Relaxed structures: GaAl3P3Sb

In GaAl3P3Sb, every Al atom was replaced by B or In. Each began in the structure of GaAl3P3Sb, and the atoms and the lattice relaxed within its symmetry.

GaAl3P3Sb (Cm), relaxed in r2SCAN (our DFT code):
{"group": "Cm", "cell": {"a": 14.813, "b": 3.981, "c": 6.895, "beta": 117.63}, "sites": [["Al", "2a", 0.0123, 0.5, 0.8434], ["Al", "2a", 0.2381, 0.5, 0.3852], ["Al", "2a", 0.2496, 0, 0.9334], ["Ga", "2a", 0.4985, 0.5, 0.336], ["P", "2a", 0.057, 0.5, 0.2255], ["P", "2a", 0.0678, 0, 0.7352], ["P", "2a", 0.3124, 0.5, 0.1472], ["Sb", "2a", 0.3143, 0, 0.6442]]}

GaAl3P3Sb (Cm), relaxed in r2SCAN+SOC (our DFT code):
{"group": "Cm", "cell": {"a": 14.813, "b": 3.981, "c": 6.894, "beta": 117.64}, "sites": [["Al", "2a", 0.0122, 0.5, 0.8433], ["Al", "2a", 0.2382, 0.5, 0.3853], ["Al", "2a", 0.2495, 0, 0.9335], ["Ga", "2a", 0.4986, 0.5, 0.3358], ["P", "2a", 0.057, 0.5, 0.2254], ["P", "2a", 0.0677, 0, 0.735], ["P", "2a", 0.3124, 0.5, 0.1473], ["Sb", "2a", 0.3143, 0, 0.6444]]}

GaAl3P3Sb (Cm), relaxed in MS-B86bl (VASP):
{"group": "Cm", "cell": {"a": 14.898, "b": 4.008, "c": 6.937, "beta": 117.7}, "sites": [["Al", "2a", 0.0119, 0.5, 0.843], ["Al", "2a", 0.2379, 0.5, 0.3835], ["Al", "2a", 0.2496, 0, 0.9342], ["Ga", "2a", 0.4997, 0.5, 0.3377], ["P", "2a", 0.057, 0.5, 0.2247], ["P", "2a", 0.0678, 0, 0.7367], ["P", "2a", 0.3124, 0.5, 0.1469], ["Sb", "2a", 0.3136, 0, 0.6433]]}

GaAl3P3Sb (Cm), relaxed in r2SCANh (VASP):
{"group": "Cm", "cell": {"a": 14.783, "b": 3.971, "c": 6.881, "beta": 117.64}, "sites": [["Al", "2a", 0.0126, 0.5, 0.8436], ["Al", "2a", 0.2379, 0.5, 0.3851], ["Al", "2a", 0.2496, 0, 0.9336], ["Ga", "2a", 0.4983, 0.5, 0.3356], ["P", "2a", 0.0569, 0.5, 0.2253], ["P", "2a", 0.0679, 0, 0.735], ["P", "2a", 0.3122, 0.5, 0.1473], ["Sb", "2a", 0.3145, 0, 0.6444]]}

GaB3P3Sb (Cm), relaxed in PBEsol (our DFT code):
{"group": "Cm", "cell": {"a": 13.008, "b": 3.433, "c": 6.041, "beta": 117.35}, "sites": [["B", "2a", 0.2559, 0, 0.8982], ["B", "2a", 0.2588, 0.5, 0.4474], ["B", "2a", 0.4853, 0, 0.8209], ["Ga", "2a", 0.0037, 0, 0.3377], ["P", "2a", 0.2046, 0, 0.5403], ["P", "2a", 0.4261, 0, 0.064], ["P", "2a", 0.4308, 0.5, 0.6223], ["Sb", "2a", 0.1849, 0.5, 0.0191]]}

GaB3P3Sb (Cm), relaxed in r2SCAN+SOC (our DFT code):
{"group": "Cm", "cell": {"a": 13.065, "b": 3.45, "c": 6.067, "beta": 117.35}, "sites": [["B", "2a", 0.0145, 0.5, 0.1784], ["B", "2a", 0.2413, 0, 0.5525], ["B", "2a", 0.2438, 0.5, 0.1016], ["Ga", "2a", 0.4969, 0.5, 0.6632], ["P", "2a", 0.0693, 0, 0.3785], ["P", "2a", 0.0735, 0.5, 0.935], ["P", "2a", 0.2961, 0.5, 0.4597], ["Sb", "2a", 0.3147, 0, 0.9811]]}

GaB3P3Sb (Cm), relaxed in MS-B86bl (VASP):
{"group": "Cm", "cell": {"a": 13.087, "b": 3.457, "c": 6.09, "beta": 117.35}, "sites": [["B", "2a", 0.0147, 0.5, 0.1791], ["B", "2a", 0.2408, 0, 0.5499], ["B", "2a", 0.2436, 0.5, 0.102], ["Ga", "2a", 0.498, 0.5, 0.6659], ["P", "2a", 0.0688, 0, 0.3782], ["P", "2a", 0.0736, 0.5, 0.9362], ["P", "2a", 0.2962, 0.5, 0.4593], ["Sb", "2a", 0.3144, 0, 0.9794]]}

GaB3P3Sb (Cm), relaxed in HSE06 (our DFT code):
{"group": "Cm", "cell": {"a": 13.035, "b": 3.443, "c": 6.058, "beta": 117.35}, "sites": [["B", "2a", 0.0145, 0.5, 0.1783], ["B", "2a", 0.2411, 0, 0.5527], ["B", "2a", 0.2443, 0.5, 0.1018], ["Ga", "2a", 0.4967, 0.5, 0.6631], ["P", "2a", 0.0691, 0, 0.3775], ["P", "2a", 0.074, 0.5, 0.9362], ["P", "2a", 0.2955, 0.5, 0.4595], ["Sb", "2a", 0.3147, 0, 0.9809]]}

GaIn3P3Sb (Cm), relaxed in r2SCAN (our DFT code):
{"group": "Cm", "cell": {"a": 15.628, "b": 4.201, "c": 7.278, "beta": 117.56}, "sites": [["Ga", "2a", 0.4983, 0.5, 0.6576], ["In", "2a", 0.0119, 0.5, 0.1848], ["In", "2a", 0.2329, 0.5, 0.0836], ["In", "2a", 0.2548, 0, 0.5725], ["P", "2a", 0.0487, 0.5, 0.8677], ["P", "2a", 0.0687, 0, 0.4158], ["P", "2a", 0.3209, 0.5, 0.4806], ["Sb", "2a", 0.314, 0, 0.9873]]}

GaIn3P3Sb (Cm), relaxed in PBEsol (our DFT code):
{"group": "Cm", "cell": {"a": 15.549, "b": 4.179, "c": 7.243, "beta": 117.58}, "sites": [["Ga", "2a", 0.0016, 0, 0.3426], ["In", "2a", 0.2446, 0.5, 0.427], ["In", "2a", 0.2684, 0, 0.9175], ["In", "2a", 0.4874, 0, 0.814], ["P", "2a", 0.1792, 0, 0.5206], ["P", "2a", 0.4306, 0.5, 0.5833], ["P", "2a", 0.4525, 0, 0.1334], ["Sb", "2a", 0.1857, 0.5, 0.0116]]}

GaIn3P3Sb (Cm), relaxed in r2SCAN+SOC (our DFT code):
{"group": "Cm", "cell": {"a": 15.623, "b": 4.2, "c": 7.274, "beta": 117.55}, "sites": [["Ga", "2a", 0.4983, 0.5, 0.6577], ["In", "2a", 0.0119, 0.5, 0.1848], ["In", "2a", 0.2329, 0.5, 0.0836], ["In", "2a", 0.2547, 0, 0.5724], ["P", "2a", 0.0487, 0.5, 0.8678], ["P", "2a", 0.0687, 0, 0.4157], ["P", "2a", 0.3208, 0.5, 0.4807], ["Sb", "2a", 0.314, 0, 0.9874]]}

GaIn3P3Sb (Cm), relaxed in MS-B86bl (VASP):
{"group": "Cm", "cell": {"a": 15.702, "b": 4.219, "c": 7.325, "beta": 117.52}, "sites": [["Ga", "2a", 0.4997, 0.5, 0.6592], ["In", "2a", 0.0107, 0.5, 0.1841], ["In", "2a", 0.2332, 0.5, 0.0841], ["In", "2a", 0.2547, 0, 0.5724], ["P", "2a", 0.049, 0.5, 0.8694], ["P", "2a", 0.0685, 0, 0.4147], ["P", "2a", 0.3211, 0.5, 0.4805], ["Sb", "2a", 0.3131, 0, 0.9857]]}

GaIn3P3Sb (Cm), relaxed in HSE06 (our DFT code):
{"group": "Cm", "cell": {"a": 15.611, "b": 4.201, "c": 7.275, "beta": 117.62}, "sites": [["Ga", "2a", 0.0015, 0, 0.3417], ["In", "2a", 0.2455, 0.5, 0.428], ["In", "2a", 0.2665, 0, 0.9162], ["In", "2a", 0.4884, 0, 0.8154], ["P", "2a", 0.1796, 0, 0.5195], ["P", "2a", 0.4316, 0.5, 0.5851], ["P", "2a", 0.4508, 0, 0.1308], ["Sb", "2a", 0.1862, 0.5, 0.0133]]}

GaIn3P3Sb (Cm), relaxed in r2SCANh (VASP):
{"group": "Cm", "cell": {"a": 15.562, "b": 4.195, "c": 7.24, "beta": 117.5}, "sites": [["Ga", "2a", 0.4979, 0.5, 0.6576], ["In", "2a", 0.0114, 0.5, 0.1853], ["In", "2a", 0.2334, 0.5, 0.0823], ["In", "2a", 0.2552, 0, 0.5727], ["P", "2a", 0.0489, 0.5, 0.8684], ["P", "2a", 0.0688, 0, 0.4158], ["P", "2a", 0.3207, 0.5, 0.4804], ["Sb", "2a", 0.3138, 0, 0.9874]]}
